Relaxed structures: SnGe3O8

In SnGe3O8, every Ge atom was replaced by Si or Hf. Each began in the structure of SnGe3O8, and the atoms and the lattice relaxed within its symmetry.

SnHf3O8 (C2/m), held on the lattice of SnGe3O8, relaxed in PBE (VASP):
{"group": "C2/m", "cell": {"a": 9.101, "b": 6.003, "c": 4.584, "beta": 90.82}, "sites": [["Hf", "2a", 0, 0, 0], ["Hf", "4f", 0.25, 0.25, 0.5], ["O", "4i", 0.1229, 0.5, 0.6427], ["O", "4i", 0.123, 0, 0.6388], ["O", "8j", 0.1279, 0.2517, 0.1368], ["Sn", "2b", 0, 0.5, 0]]}
